Relaxed structures: Cr3Si

The amount of Fe in Cr3Si was varied, by putting it in place of one Si atom in cells of 32 and 16 atoms. In each cell the atoms and the lattice relaxed.

Fe substituting for Si in Cr3Si (Pm-3n), 12.5% Fe, spin-polarized, relaxed in r2SCAN (our DFT code):
{"group": "Im-3", "cell": {"a": 8.968}, "sites": [["Cr", "24g", 0, 0.1252, 0.2503], ["Cr", "24g", 0, 0.3744, 0.2493], ["Fe", "2a", 0, 0, 0], ["Si", "6b", 0, 0, 0.5], ["Si", "8c", 0.25, 0.25, 0.25]]}

Fe substituting for Si in Cr3Si (Pm-3n), 12.5% Fe, spin-polarized, relaxed in PBEsol (our DFT code):
{"group": "Im-3", "cell": {"a": 8.929}, "sites": [["Cr", "24g", 0, 0.1248, 0.249], ["Cr", "24g", 0, 0.3745, 0.2491], ["Fe", "2a", 0, 0, 0], ["Si", "6b", 0, 0, 0.5], ["Si", "8c", 0.25, 0.25, 0.25]]}

Fe substituting for Si in Cr3Si (Pm-3n), 25% Fe, spin-polarized, relaxed in r2SCAN (our DFT code):
{"group": "Fm-3", "cell": {"a": 8.978}, "sites": [["Cr", "48h", 0, 0.1262, 0.2503], ["Fe", "4a", 0, 0, 0], ["Si", "4b", 0, 0, 0.5], ["Si", "8c", 0.25, 0.25, 0.25]]}

Fe substituting for Si in Cr3Si (Pm-3n), 25% Fe, spin-polarized, relaxed in PBEsol (our DFT code):
{"group": "Fm-3", "cell": {"a": 8.927}, "sites": [["Cr", "48h", 0, 0.1258, 0.2489], ["Fe", "4a", 0, 0, 0], ["Si", "4b", 0, 0, 0.5], ["Si", "8c", 0.25, 0.25, 0.25]]}

Fe substituting for Si in Cr3Si (Pm-3n), 25% Fe, spin-polarized, relaxed in r2SCAN-L (VASP):
{"group": "Fm-3", "cell": {"a": 8.968}, "sites": [["Cr", "48h", 0, 0.1262, 0.2497], ["Fe", "4a", 0, 0, 0], ["Si", "4b", 0, 0, 0.5], ["Si", "8c", 0.25, 0.25, 0.25]]}

Fe substituting for Si in Cr3Si (Pm-3n), 25% Fe, spin-polarized, relaxed in HSE06 (our DFT code) (doubtful):
{"group": "Fm-3", "cell": {"a": 8.935}, "sites": [["Cr", "48h", 0, 0.1268, 0.2512], ["Fe", "4a", 0, 0, 0], ["Si", "4b", 0, 0, 0.5], ["Si", "8c", 0.25, 0.25, 0.25]]}

Fe substituting for Si in Cr3Si (Pm-3n), 25% Fe, spin-polarized, relaxed in HISS (our DFT code) (doubtful):
{"group": "Fm-3", "cell": {"a": 8.926}, "sites": [["Cr", "48h", 0, 0.1269, 0.2519], ["Fe", "4a", 0, 0, 0], ["Si", "4b", 0, 0, 0.5], ["Si", "8c", 0.25, 0.25, 0.25]]}
